Computed properties of CdHgIn2Al2O8 (Pm)

This crystal was derived from HgInAlO4 (R3m; itself made from InGaZnO4 by substitution) by replacing 50% of the Hg by Cd in an ordered pattern.

How was it computed?
Structure relaxed by PBE in the program VASP. Also run on that structure: the hybrid HSE06@PBE (GPAW). Relaxed separately: the machine-learned potential MACE-MPA-0.

Computing times, on virtual CPUs of a shared server
Method | k-points | One run
PBE (VASP) | 7×4×3 | not given
revTPSS (VASP) | 7×4×3 | not given
HSE06@PBE (GPAW) | 4×3×2 | 5.5 min on 4 CPUs
MACE-MPA-0 | n/a | under 1 s on 1 CPU
One run is the wall time to compute the 14-atom cell from scratch, at fixed geometry with those k-points, plus any analysis of its bands, orbitals and charges, which differs between methods.

Spin-orbit coupling is left out of the properties listed below, though the crystal holds Hg.

Where are the atoms?
data_CdHgIn2Al2O8
_symmetry_space_group_name_H-M 'Pm'
_symmetry_Int_Tables_number 6
_cell_length_a 5.808
_cell_length_b 3.355
_cell_length_c 9.418
_cell_angle_alpha 90
_cell_angle_beta 101.87
_cell_angle_gamma 90
loop_
_atom_site_label
_atom_site_fract_x
_atom_site_fract_y
_atom_site_fract_z
O1 0.8007 0.5 0.9059
O2 0.3056 0 0.9136
O3 0.2126 0.5 0.1422
O4 0.7156 0 0.1433
O5 0.615 0.5 0.3429
O6 0.1139 0 0.3436
O7 0.3538 0.5 0.5501
O8 0.8473 0 0.5527
Al1 0.282 0.5 0.3494
Al2 0.7849 0 0.3515
In1 0.5129 0.5 0.0334
In2 0.0077 0 0.0292
Cd1 0.7223 0.5 0.6659
Hg1 0.2258 0 0.6763

What does the calculation predict?
Band gap (eV): PBE gives 0.50, HSE06@PBE gives 1.86
Formation energy (eV/atom): PBE gives −1.745, MACE-MPA-0 gives −1.903
Volume per atom (Å³): PBE gives 12.83, MACE-MPA-0 gives 12.82
Bulk modulus (GPa): MACE-MPA-0 gives 140

In PBE the gap is nearly direct in this ordered cell; the valence edge is mainly O p.

What is known of its stability?
At 0 K, MACE-MPA-0 finds no imaginary vibration in a supercell of 28 atoms.